Relaxed structures: YPdSb

In YPdSb, every Sb atom was replaced by P or As. Each began in the structure of YPdSb, and the atoms and the lattice relaxed within its symmetry.

YPdSb (F-43m), relaxed in r2SCAN (VASP):
{"group": "F-43m", "cell": {"a": 6.577}, "sites": [["Pd", "4c", 0.25, 0.25, 0.25], ["Sb", "4b", 0, 0, 0.5], ["Y", "4a", 0, 0, 0]]}

YPdSb (F-43m), relaxed in PBEsol (VASP):
{"group": "F-43m", "cell": {"a": 6.511}, "sites": [["Pd", "4c", 0.25, 0.25, 0.25], ["Sb", "4b", 0, 0, 0.5], ["Y", "4a", 0, 0, 0]]}

YPdSb (F-43m), relaxed in LDA (ABINIT):
{"group": "F-43m", "cell": {"a": 6.455}, "sites": [["Pd", "4c", 0.25, 0.25, 0.25], ["Sb", "4b", 0, 0, 0.5], ["Y", "4a", 0, 0, 0]]}

YPdSb (F-43m), relaxed in TPSS (VASP):
{"group": "F-43m", "cell": {"a": 6.57}, "sites": [["Pd", "4c", 0.25, 0.25, 0.25], ["Sb", "4b", 0, 0, 0.5], ["Y", "4a", 0, 0, 0]]}

YPdSb (F-43m), relaxed in r2SCANh (VASP):
{"group": "F-43m", "cell": {"a": 6.562}, "sites": [["Pd", "4c", 0.25, 0.25, 0.25], ["Sb", "4b", 0, 0, 0.5], ["Y", "4a", 0, 0, 0]]}

YPdSb (F-43m), relaxed in HSE06 (VASP):
{"group": "F-43m", "cell": {"a": 6.558}, "sites": [["Pd", "4c", 0.25, 0.25, 0.25], ["Sb", "4b", 0, 0, 0.5], ["Y", "4a", 0, 0, 0]]}

YPdP (F-43m), relaxed in PBEsol (VASP):
{"group": "F-43m", "cell": {"a": 6.177}, "sites": [["P", "4b", 0, 0, 0.5], ["Pd", "4c", 0.25, 0.25, 0.25], ["Y", "4a", 0, 0, 0]]}

YPdP (F-43m), relaxed in LDA (ABINIT):
{"group": "F-43m", "cell": {"a": 6.128}, "sites": [["P", "4b", 0, 0, 0.5], ["Pd", "4c", 0.25, 0.25, 0.25], ["Y", "4a", 0, 0, 0]]}

YPdP (F-43m), relaxed in TPSS (VASP):
{"group": "F-43m", "cell": {"a": 6.244}, "sites": [["P", "4b", 0, 0, 0.5], ["Pd", "4c", 0.25, 0.25, 0.25], ["Y", "4a", 0, 0, 0]]}

YPdP (F-43m), relaxed in r2SCANh (VASP):
{"group": "F-43m", "cell": {"a": 6.226}, "sites": [["P", "4b", 0, 0, 0.5], ["Pd", "4c", 0.25, 0.25, 0.25], ["Y", "4a", 0, 0, 0]]}

YPdP (F-43m), relaxed in HSE06 (VASP):
{"group": "F-43m", "cell": {"a": 6.219}, "sites": [["P", "4b", 0, 0, 0.5], ["Pd", "4c", 0.25, 0.25, 0.25], ["Y", "4a", 0, 0, 0]]}

YPdAs (F-43m), relaxed in PBEsol (VASP):
{"group": "F-43m", "cell": {"a": 6.291}, "sites": [["As", "4b", 0, 0, 0.5], ["Pd", "4c", 0.25, 0.25, 0.25], ["Y", "4a", 0, 0, 0]]}

YPdAs (F-43m), relaxed in LDA (ABINIT):
{"group": "F-43m", "cell": {"a": 6.236}, "sites": [["As", "4b", 0, 0, 0.5], ["Pd", "4c", 0.25, 0.25, 0.25], ["Y", "4a", 0, 0, 0]]}

YPdAs (F-43m), relaxed in TPSS (VASP):
{"group": "F-43m", "cell": {"a": 6.356}, "sites": [["As", "4b", 0, 0, 0.5], ["Pd", "4c", 0.25, 0.25, 0.25], ["Y", "4a", 0, 0, 0]]}

YPdAs (F-43m), relaxed in r2SCANh (VASP):
{"group": "F-43m", "cell": {"a": 6.335}, "sites": [["As", "4b", 0, 0, 0.5], ["Pd", "4c", 0.25, 0.25, 0.25], ["Y", "4a", 0, 0, 0]]}

YPdAs (F-43m), relaxed in HSE06 (VASP):
{"group": "F-43m", "cell": {"a": 6.331}, "sites": [["As", "4b", 0, 0, 0.5], ["Pd", "4c", 0.25, 0.25, 0.25], ["Y", "4a", 0, 0, 0]]}

YPdAs (F-43m), held on the lattice of YPdSb, relaxed in r2SCAN (VASP):
{"group": "F-43m", "cell": {"a": 6.578}, "sites": [["As", "4b", 0, 0, 0.5], ["Pd", "4c", 0.25, 0.25, 0.25], ["Y", "4a", 0, 0, 0]]}

YPdAs (F-43m), held on the lattice of YPdSb, relaxed in PBEsol (VASP):
{"group": "F-43m", "cell": {"a": 6.511}, "sites": [["As", "4b", 0, 0, 0.5], ["Pd", "4c", 0.25, 0.25, 0.25], ["Y", "4a", 0, 0, 0]]}

YPdAs (F-43m), held on the lattice of YPdSb, relaxed in LDA (ABINIT):
{"group": "F-43m", "cell": {"a": 6.455}, "sites": [["As", "4b", 0, 0, 0.5], ["Pd", "4c", 0.25, 0.25, 0.25], ["Y", "4a", 0, 0, 0]]}

YPdAs (F-43m), held on the lattice of YPdSb, relaxed in TPSS (VASP):
{"group": "F-43m", "cell": {"a": 6.57}, "sites": [["As", "4b", 0, 0, 0.5], ["Pd", "4c", 0.25, 0.25, 0.25], ["Y", "4a", 0, 0, 0]]}

YPdAs (F-43m), held on the lattice of YPdSb, relaxed in r2SCANh (VASP):
{"group": "F-43m", "cell": {"a": 6.562}, "sites": [["As", "4b", 0, 0, 0.5], ["Pd", "4c", 0.25, 0.25, 0.25], ["Y", "4a", 0, 0, 0]]}

YPdAs (F-43m), held on the lattice of YPdSb, relaxed in HSE06 (VASP):
{"group": "F-43m", "cell": {"a": 6.558}, "sites": [["As", "4b", 0, 0, 0.5], ["Pd", "4c", 0.25, 0.25, 0.25], ["Y", "4a", 0, 0, 0]]}
